Computed properties of Ti6Ru2ZnCd3 (I4mm)

Ti6Ru2ZnCd3 was derived from Ti3RuZn2 (P4/mmm) by replacing 75% of the Zn by Cd in an ordered pattern.

PBEsol: plane-wave DFT (our DFT code), gave the structure
MACE-MPA-0: machine-learned potential, relaxed for itself
r2SCAN: meta-GGA DFT (our DFT code), relaxed for itself

Computing times, on virtual CPUs of a shared AMD EPYC server
Method | k-points | One run
PBEsol (our DFT code) | 7×7×7 | 72 s on 1 CPU
r2SCAN-L (VASP) | 7×7×7 | not given
r2SCAN (our DFT code) | 7×7×7 | 79 s on 1 CPU
MACE-MPA-0 | n/a | under 1 s on 1 CPU
One run is the wall time to compute the 12-atom cell from scratch, at fixed geometry with those k-points, plus any analysis of its bands, orbitals and charges, which differs between methods.

The density of states is a broadened average over interpolated bands, and can be 20% or more from the value at the Fermi level itself.

The crystal is tetragonal, I4mm (No. 107), with a = 4.345 Å, c = 20.622 Å. Its sites are Ti 4b (0, 1/2, 0.4949), 4b (0, 1/2, 0.1810), 4b (0, 1/2, 0.3240); Cd 2a (0, 0, 0.0870), 2a (0, 0, 0.5868), 2a (0, 0, 0.4104); Zn 2a (0, 0, 0.9108); Ru 2a (0, 0, 0.2525), 2a (0, 0, 0.7528).

Formation energy (eV/atom): PBEsol gives −0.243, MACE-MPA-0 gives −0.215, r2SCAN gives −0.259
Volume per atom (Å³): PBEsol gives 16.22, MACE-MPA-0 gives 17.07, r2SCAN gives 16.59
Bulk modulus (GPa): PBEsol gives 136, MACE-MPA-0 gives 106, r2SCAN gives 133
Density of states within 0.4 eV of E_F (states/eV per atom): PBEsol gives 0.88, r2SCAN gives 0.80
Shear modulus (GPa): PBEsol gives 52, MACE-MPA-0 gives 41, r2SCAN gives 53
Debye temperature from elasticity (K): PBEsol gives 346, MACE-MPA-0 gives 307, r2SCAN gives 351

It has no band gap in PBEsol, and the states at the Fermi level are mainly Ti d.

At 0 K, PBEsol finds no imaginary vibration at the zone centre. Its PBEsol energy of mixing from Ti3RuZn2 and Ti3RuCd2 in the P4/mmm structure is +17 meV/atom.